Computed properties of KLiNb2O6 (C2)

This crystal was modelled from KLiTa2O6 (C2; itself made from LiNbO3 by substitution) by replacing Ta by Nb.

We optimised the atoms and lattice with plane-wave PBEsol in VASP, keeping the symmetry. We then ran the hybrid HSE06 (Quantum ESPRESSO) and r2SCAN (VASP) on the result. For comparison we relaxed it with the machine-learned potential SevenNet-l3i5.

Computing times, on virtual CPUs of a shared Intel Xeon server
Method | k-points | One run
PBEsol (VASP) | 6×6×5 | not given
r2SCAN (VASP) | 6×6×5 | not given
HSE06 (Quantum ESPRESSO) | 3×3×3 | 6.4 min on 16 CPUs
SevenNet-l3i5 | n/a | 1 s on 1 CPU
One run is the wall time to compute the 10-atom cell from scratch, at fixed geometry with those k-points, plus any analysis of its bands, orbitals and charges, which differs between methods.

The crystal is monoclinic (C2). Its primitive cell in extended XYZ format, in Å:
10
Lattice="2.6098 -4.7882 0.2743 2.6098 4.7882 0.2743 -0.7012 0 5.4347" pbc="T T T"
Li 2.259 2.241 2.992
O 4.05 -0.194 4.853
O 0.468 -0.194 1.13
O 0.871 1.877 4.393
O 3.647 1.877 1.59
O 3.691 -2.295 1.598
O 0.828 -2.295 4.385
K 2.259 -0.625 2.992
Nb 2.61 3.049 0.274
Nb 2.61 -3.44 0.274

Nb has 6 O at 1.94 to 2.06 Å.

Property | Method and value
Band gap (eV) | PBEsol gives 3.61, HSE06 gives 5.13, r2SCAN gives 4.06
Formation energy (eV/atom) | PBEsol gives −2.598, SevenNet-l3i5 gives −2.419
Volume per atom (Å³) | PBEsol gives 13.77, SevenNet-l3i5 gives 14.62
Mean static permittivity | PBEsol gives 14.5
Harmonic-mean electron mass (m_e) | r2SCAN gives 2.692
Long-wavelength refractive index | PBEsol gives 2.01

In PBEsol the gap is indirect; the valence edge is mainly O p; the conduction edge is mainly Nb d.

At 0 K, PBEsol finds it unstable against strain.